Relaxed structures: Mg2In3GaO8

Biaxial strain was applied to Mg2In3GaO8 in the (11-20) plane. Positive strain is tensile. Indices refer to the conventional cell of the ordered crystal (R-3m). On the cubic axes of the simpler crystal in which Ga and In aren't told apart, (11-20) is of the type {110}. The atoms and the rest of the lattice relaxed, so that the only stress is the imposed one.

Mg2In3GaO8 (R-3m), -1.2% biaxial strain in the (11-20) plane, relaxed in r2SCAN:
{"group": "C2/m", "cell": {"a": 10.572, "b": 6.316, "c": 6.122, "beta": 124.65}, "sites": [["Ga", "2d", 0, 0.5, 0.5], ["In", "2b", 0, 0.5, 0], ["In", "4f", 0.25, 0.25, 0.5], ["Mg", "4i", 0.1249, 0, 0.8725], ["O", "4i", 0.2333, 0.5, 0.7266], ["O", "4i", 0.2454, 0.5, 0.2595], ["O", "8j", 0.0017, 0.2714, 0.2659]]}

Mg2In3GaO8 (R-3m), -1.2% biaxial strain in the (11-20) plane, relaxed in PBEsol:
{"group": "C2/m", "cell": {"a": 10.586, "b": 6.323, "c": 6.13, "beta": 124.68}, "sites": [["Ga", "2d", 0, 0.5, 0.5], ["In", "2b", 0, 0.5, 0], ["In", "4f", 0.25, 0.25, 0.5], ["Mg", "4i", 0.1247, 0, 0.8726], ["O", "4i", 0.2334, 0.5, 0.7267], ["O", "4i", 0.2455, 0.5, 0.2595], ["O", "8j", 0.0016, 0.2713, 0.2658]]}

Mg2In3GaO8 (R-3m), -2.4% biaxial strain in the (11-20) plane, relaxed in r2SCAN:
{"group": "C2/m", "cell": {"a": 10.444, "b": 6.385, "c": 6.048, "beta": 124.65}, "sites": [["Ga", "2d", 0, 0.5, 0.5], ["In", "2b", 0, 0.5, 0], ["In", "4f", 0.25, 0.25, 0.5], ["Mg", "4i", 0.1229, 0, 0.8712], ["O", "4i", 0.2344, 0.5, 0.7272], ["O", "4i", 0.2475, 0.5, 0.2628], ["O", "8j", 0.0001, 0.2721, 0.264]]}

Mg2In3GaO8 (R-3m), -2.4% biaxial strain in the (11-20) plane, relaxed in PBEsol:
{"group": "C2/m", "cell": {"a": 10.458, "b": 6.394, "c": 6.055, "beta": 124.68}, "sites": [["Ga", "2d", 0, 0.5, 0.5], ["In", "2b", 0, 0.5, 0], ["In", "4f", 0.25, 0.25, 0.5], ["Mg", "4i", 0.1226, 0, 0.8712], ["O", "4i", 0.2345, 0.5, 0.7272], ["O", "4i", 0.2476, 0.5, 0.263], ["O", "8j", 0, 0.2721, 0.7361]]}

Mg2In3GaO8 (R-3m), -3.6% biaxial strain in the (11-20) plane, relaxed in r2SCAN:
{"group": "C2/m", "cell": {"a": 10.315, "b": 6.459, "c": 5.974, "beta": 124.65}, "sites": [["Ga", "2d", 0, 0.5, 0.5], ["In", "2b", 0, 0.5, 0], ["In", "4f", 0.25, 0.25, 0.5], ["Mg", "4i", 0.1204, 0, 0.8694], ["O", "4i", 0.2356, 0.5, 0.7277], ["O", "4i", 0.2498, 0.5, 0.2665], ["O", "8j", 0.0016, 0.2729, 0.7381]]}

Mg2In3GaO8 (R-3m), -3.6% biaxial strain in the (11-20) plane, relaxed in PBEsol:
{"group": "C2/m", "cell": {"a": 10.329, "b": 6.469, "c": 5.981, "beta": 124.68}, "sites": [["Ga", "2d", 0, 0.5, 0.5], ["In", "2b", 0, 0.5, 0], ["In", "4f", 0.25, 0.25, 0.5], ["Mg", "4i", 0.12, 0, 0.8692], ["O", "4i", 0.2358, 0.5, 0.7278], ["O", "4i", 0.25, 0, 0.7333], ["O", "8j", 0.0018, 0.2729, 0.7382]]}

Mg2In3GaO8 (R-3m), -3.6% biaxial strain in the (11-20) plane, relaxed in r2SCAN+D4:
{"group": "C2/m", "cell": {"a": 10.29, "b": 6.444, "c": 5.959, "beta": 124.66}, "sites": [["Ga", "2d", 0, 0.5, 0.5], ["In", "2b", 0, 0.5, 0], ["In", "4f", 0.25, 0.25, 0.5], ["Mg", "4i", 0.1202, 0, 0.8693], ["O", "4i", 0.2359, 0.5, 0.7282], ["O", "4i", 0.2499, 0, 0.7335], ["O", "8j", 0.0019, 0.2726, 0.7384]]}

Mg2In3GaO8 (R-3m), -3.6% biaxial strain in the (11-20) plane, other dimensions held, relaxed in r2SCAN:
{"group": "C2/m", "cell": {"a": 10.315, "b": 6.253, "c": 5.974, "beta": 124.65}, "sites": [["Ga", "2d", 0, 0.5, 0.5], ["In", "2b", 0, 0.5, 0], ["In", "4f", 0.25, 0.25, 0.5], ["Mg", "4i", 0.1223, 0, 0.8717], ["O", "4i", 0.2349, 0.5, 0.7297], ["O", "4i", 0.248, 0.5, 0.2609], ["O", "8j", 0.0008, 0.2703, 0.7362]]}

Mg2In3GaO8 (R-3m), -3.6% biaxial strain in the (11-20) plane, other dimensions held, relaxed in PBEsol:
{"group": "C2/m", "cell": {"a": 10.329, "b": 6.258, "c": 5.981, "beta": 124.68}, "sites": [["Ga", "2d", 0, 0.5, 0.5], ["In", "2b", 0, 0.5, 0], ["In", "4f", 0.25, 0.25, 0.5], ["Mg", "4i", 0.122, 0, 0.8718], ["O", "4i", 0.235, 0.5, 0.7297], ["O", "4i", 0.2481, 0.5, 0.2609], ["O", "8j", 0.0009, 0.2703, 0.7362]]}
